Relaxed structures: HfTiSe3Te

One point defect at a time was put into HfTiSe3Te: Se vacancy (site 1 of 3); Se vacancy (site 2 of 3); Hf vacancy. The perfect cell has 24 atoms. Its lattice was held, and the atoms relaxed.

HfTiSe3Te (Pm), relaxed in rVV10:
{"group": "Pm", "cell": {"a": 6.367, "b": 3.738, "c": 6.498, "beta": 90.25}, "sites": [["Hf", "1b", 0.9912, 0.5, 0.5079], ["Se", "1a", 0.2422, 0, 0.6746], ["Se", "1a", 0.7521, 0, 0.3213], ["Se", "1b", 0.7514, 0.5, 0.8417], ["Te", "1b", 0.2765, 0.5, 0.1587], ["Ti", "1a", 0.9866, 0, 0.9959]]}

A neutral Se vacancy (site 1 of 3) in HfTiSe3Te (Pm), 24-atom cell, relaxed in r2SCAN+D3(BJ):
23
Lattice="-6.3357 0 6.413 6.3644 0 6.4405 -6.3501 7.3975 -0.0138" pbc="T T T"
Ti 0.122 0 0.388
Se -1.541 1.764 0.995
Se -4.768 3.823 2.024
Se 1.602 0 2.268
Hf -0.119 1.824 3.27
Hf -6.469 5.573 3.257
Se -1.583 3.777 4.295
Se -1.638 0 4.384
Te -4.688 1.783 5.352
Te 1.712 1.839 5.415
Te -4.638 5.558 5.401
Ti -6.428 3.601 6.361
Ti -0.078 3.796 6.375
Ti -0.102 0 6.474
Se -7.904 5.507 7.448
Se -1.527 5.633 7.421
Se -1.554 1.89 7.462
Se -4.754 3.575 8.451
Se 1.447 0 8.578
Hf 0.115 2.084 9.401
Hf -6.235 5.314 9.387
Se -1.569 3.62 10.721
Te -4.674 5.615 11.779

A neutral Se vacancy (site 1 of 3) in HfTiSe3Te (Pm), 24-atom cell, relaxed in rVV10:
23
Lattice="-6.353 0 6.4841 6.3813 0 6.5115 -6.3672 7.4763 -0.0137" pbc="T T T"
Ti 0.124 0 0.402
Se -1.576 1.78 1.006
Se -4.751 3.863 2.045
Se 1.639 0 2.294
Hf -0.121 1.846 3.311
Hf -6.489 5.631 3.297
Se -1.617 3.819 4.342
Se -1.67 0 4.435
Te -4.678 1.801 5.415
Te 1.742 1.859 5.476
Te -4.625 5.618 5.462
Ti -6.454 3.626 6.427
Ti -0.087 3.851 6.441
Ti -0.11 0 6.544
Se -1.586 1.91 7.543
Se -7.953 5.566 7.53
Se -1.561 5.696 7.504
Se -4.737 3.613 8.542
Se 1.484 0 8.67
Hf 0.118 2.104 9.498
Hf -6.25 5.372 9.484
Se -1.603 3.657 10.84
Te -4.664 5.675 11.913

A neutral Se vacancy (site 2 of 3) in HfTiSe3Te (Pm), 24-atom cell, relaxed in r2SCAN+D3(BJ):
23
Lattice="-6.3357 0 6.413 6.3644 0 6.4405 -6.3501 7.3975 -0.0138" pbc="T T T"
Se -1.457 1.754 1.06
Se -4.807 3.756 2.133
Hf -6.557 5.328 3.349
Hf -0.207 2.07 3.363
Se -1.508 0 4.287
Se -1.604 3.828 4.4
Te -4.621 5.542 5.337
Te -4.617 1.776 5.445
Te 1.729 1.855 5.35
Ti -0.036 0 6.458
Ti -6.362 3.619 6.532
Ti -0.012 3.779 6.546
Se -1.524 1.86 7.43
Se -7.874 5.537 7.416
Se -1.443 5.644 7.487
Se 1.618 0 8.47
Se -4.793 3.641 8.559
Hf 0.04 1.813 9.499
Hf -6.31 5.585 9.485
Se -1.615 0 10.606
Se -1.589 3.569 10.827
Te -4.602 5.622 11.872
Ti -0.185 0 12.54

A neutral Se vacancy (site 2 of 3) in HfTiSe3Te (Pm), 24-atom cell, relaxed in rVV10:
23
Lattice="-6.353 0 6.4841 6.3813 0 6.5115 -6.3672 7.4763 -0.0137" pbc="T T T"
Se -1.491 1.773 1.068
Se -4.785 3.797 2.154
Hf -0.206 2.089 3.401
Hf -6.573 5.387 3.387
Se -1.542 0 4.335
Se -1.63 3.867 4.45
Te 1.758 1.873 5.409
Te -4.609 5.603 5.396
Te -4.603 1.794 5.511
Ti -0.042 0 6.532
Ti -6.382 3.65 6.611
Ti -0.015 3.826 6.625
Se -1.554 1.881 7.514
Se -7.922 5.595 7.501
Se -1.477 5.703 7.565
Se 1.657 0 8.559
Se -4.771 3.679 8.652
Hf 0.048 1.832 9.597
Hf -6.319 5.644 9.583
Se -1.644 0 10.723
Se -1.616 3.609 10.948
Te -4.589 5.682 12.009
Ti -0.191 0 12.677

A neutral Hf vacancy in HfTiSe3Te (Pm), 24-atom cell, relaxed in r2SCAN+D3(BJ) (doubtful: the cell, or its vacuum, may be too small for this result):
23
Lattice="-6.3357 0 6.413 6.3644 0 6.4405 -6.3501 7.3975 -0.0138" pbc="T T T"
Se -2.013 1.849 0.743
Se 1.268 0.163 1.978
Se -4.789 3.742 2.17
Hf -6.39 5.655 3.163
Se -1.262 0.152 4.455
Se -1.262 3.547 4.455
Te -4.661 1.849 5.413
Te -4.577 5.451 5.403
Te 2.085 1.849 5.589
Ti -6.551 3.701 6.478
Ti 0.027 3.732 6.48
Ti -6.323 7.364 6.466
Ti -0.201 7.395 6.491
Se -1.442 1.849 7.411
Se -1.553 5.495 7.44
Se -7.903 5.601 7.426
Se -5.067 3.536 8.391
Se -4.775 7.354 8.596
Hf -0.04 1.849 9.595
Hf -6.376 5.441 9.59
Se -1.546 3.749 10.681
Se -7.896 7.347 10.667
Te -4.563 5.645 11.829

A neutral Hf vacancy in HfTiSe3Te (Pm), 24-atom cell, relaxed in rVV10 (doubtful: the cell, or its vacuum, may be too small for this result):
23
Lattice="-6.353 0 6.4841 6.3813 0 6.5115 -6.3672 7.4763 -0.0137" pbc="T T T"
Se -1.964 1.869 0.778
Se 1.324 0.159 2.017
Se -4.781 3.778 2.178
Hf -6.407 5.709 3.198
Se -1.317 0.148 4.49
Se -1.317 3.59 4.49
Te -4.627 1.869 5.458
Te -4.56 5.533 5.457
Te 2.035 1.869 5.618
Ti -0.006 3.769 6.544
Ti -6.373 7.445 6.53
Ti 6.193 0.005 6.596
Ti -6.541 3.733 6.568
Se -1.497 1.869 7.502
Se -7.952 5.642 7.509
Se -1.585 5.573 7.523
Se -5.029 3.579 8.501
Se -4.767 7.437 8.676
Hf -0.042 1.869 9.7
Hf -6.393 5.505 9.695
Se -1.565 3.785 10.813
Se -7.932 7.429 10.799
Te -4.546 5.682 11.955
